Relaxed structures: K4ZnP2

One point defect at a time was put into K4ZnP2: P vacancy; K vacancy (10-fold site); Zn vacancy. The perfect cell has 28 atoms. Its lattice was held, and the atoms relaxed.

A neutral P vacancy in K4ZnP2 (R-3m), 28-atom cell, spin-polarized, relaxed in PBE (GPAW):
{"group": "R3m", "cell": {"a": 11.314, "c": 26.266}, "sites": [["K", "3a", 0, 0, 0.2056], ["K", "3a", 0, 0, 0.3918], ["K", "3a", 0, 0, 0.6208], ["K", "3a", 0, 0, 0.7904], ["K", "9b", 0.0075, 0.5038, 0.7906], ["K", "9b", 0.018, 0.509, 0.2084], ["K", "9b", 0.1683, 0.3366, 0.7176], ["K", "9b", 0.1716, 0.3431, 0.9511], ["P", "3a", 0, 0, 0.0751], ["P", "9b", 0.1667, 0.3334, 0.2497], ["P", "9b", 0.1678, 0.3356, 0.4193], ["Zn", "3a", 0, 0, 0.9864], ["Zn", "9b", 0.0004, 0.5002, 0.0013]]}

A neutral K vacancy (10-fold site) in K4ZnP2 (R-3m), 28-atom cell, spin-polarized, relaxed in PBE (GPAW):
{"group": "R3m", "cell": {"a": 11.314, "c": 26.266}, "sites": [["K", "3a", 0, 0, 0.2107], ["K", "3a", 0, 0, 0.381], ["K", "3a", 0, 0, 0.6034], ["K", "9b", 0.0044, 0.5022, 0.6196], ["K", "9b", 0.0286, 0.5143, 0.3966], ["K", "9b", 0.167, 0.334, 0.123], ["K", "9b", 0.1787, 0.3574, 0.5367], ["P", "3a", 0, 0, 0.0901], ["P", "3a", 0, 0, 0.9215], ["P", "9b", 0.0165, 0.5082, 0.0806], ["P", "9b", 0.1667, 0.3335, 0.2455], ["Zn", "3a", 0, 0, 0.006], ["Zn", "9b", 0.0014, 0.5007, 0.9965]]}

A neutral Zn vacancy in K4ZnP2 (R-3m), 28-atom cell, spin-polarized, relaxed in PBE (GPAW):
{"group": "R-3m", "cell": {"a": 11.314, "c": 26.266}, "sites": [["K", "6c", 0, 0, 0.2101], ["K", "6c", 0, 0, 0.3862], ["K", "18h", 0.0029, 0.5014, 0.7923], ["K", "18h", 0.0099, 0.5049, 0.6184], ["P", "6c", 0, 0, 0.0808], ["P", "18h", 0.0003, 0.5002, 0.0844], ["Zn", "9e", 0, 0.5, 0]]}
